Relaxed structures: PbGe

In PbGe, one Pb atom in 12 (site 1 of 3) was replaced by Ag, Sb or Bi. All runs used one cell of 24 atoms, in which the atoms and the lattice relaxed.

PbGe (P3m1), relaxed in PBEsol (GPAW):
{"group": "P3m1", "cell": {"a": 3.894, "c": 11.992}, "sites": [["Ge", "1a", 0, 0, 0.3851], ["Ge", "1a", 0, 0, 0.7405], ["Ge", "1b", "1/3", "2/3", 0.2873], ["Pb", "1a", 0, 0, 0.1153], ["Pb", "1b", "1/3", "2/3", 0.5815], ["Pb", "1b", "1/3", "2/3", 0.8902]]}

Ag substituting for Pb (site 1 of 3) in PbGe (P3m1), 1 in 12, relaxed in PBEsol (GPAW):
{"group": "P3m1", "cell": {"a": 7.781, "c": 11.76}, "sites": [["Ag", "1a", 0, 0, 0.1199], ["Ge", "1a", 0, 0, 0.3808], ["Ge", "1a", 0, 0, 0.7309], ["Ge", "1c", "2/3", "1/3", 0.3008], ["Ge", "3d", 0.0154, 0.5077, 0.3784], ["Ge", "3d", 0.0238, 0.5119, 0.7501], ["Ge", "3d", 0.1614, 0.3227, 0.2721], ["Pb", "1c", "2/3", "1/3", 0.6006], ["Pb", "1c", "2/3", "1/3", 0.8836], ["Pb", "3d", 0.1515, 0.3029, 0.9037], ["Pb", "3d", 0.1687, 0.3373, 0.5781], ["Pb", "3d", 0.5059, 0.0117, 0.1121]]}

Sb substituting for Pb (site 1 of 3) in PbGe (P3m1), 1 in 12, relaxed in PBEsol (GPAW):
{"group": "P3m1", "cell": {"a": 7.789, "c": 11.891}, "sites": [["Ge", "1a", 0, 0, 0.3912], ["Ge", "1a", 0, 0, 0.7355], ["Ge", "1c", "2/3", "1/3", 0.2838], ["Ge", "3d", 0.0046, 0.5023, 0.7429], ["Ge", "3d", 0.1653, 0.3307, 0.2832], ["Ge", "3d", 0.5016, 0.0033, 0.3837], ["Pb", "1c", "2/3", "1/3", 0.5835], ["Pb", "1c", "2/3", "1/3", 0.8904], ["Pb", "3d", 0.0026, 0.5013, 0.1113], ["Pb", "3d", 0.1611, 0.3223, 0.8942], ["Pb", "3d", 0.169, 0.338, 0.5806], ["Sb", "1a", 0, 0, 0.1278]]}

Bi substituting for Pb (site 1 of 3) in PbGe (P3m1), 1 in 12, relaxed in PBEsol (GPAW):
{"group": "P3m1", "cell": {"a": 7.789, "c": 11.959}, "sites": [["Bi", "1a", 0, 0, 0.1178], ["Ge", "1a", 0, 0, 0.39], ["Ge", "1a", 0, 0, 0.7379], ["Ge", "1c", "2/3", "1/3", 0.2829], ["Ge", "3d", 0.166, 0.3319, 0.2881], ["Ge", "3d", 0.5017, 0.0034, 0.7409], ["Ge", "3d", 0.5021, 0.0041, 0.3848], ["Pb", "1c", "2/3", "1/3", 0.5785], ["Pb", "1c", "2/3", "1/3", 0.8937], ["Pb", "3d", 0.0071, 0.5035, 0.1135], ["Pb", "3d", 0.1649, 0.3299, 0.8908], ["Pb", "3d", 0.1678, 0.3356, 0.5816]]}
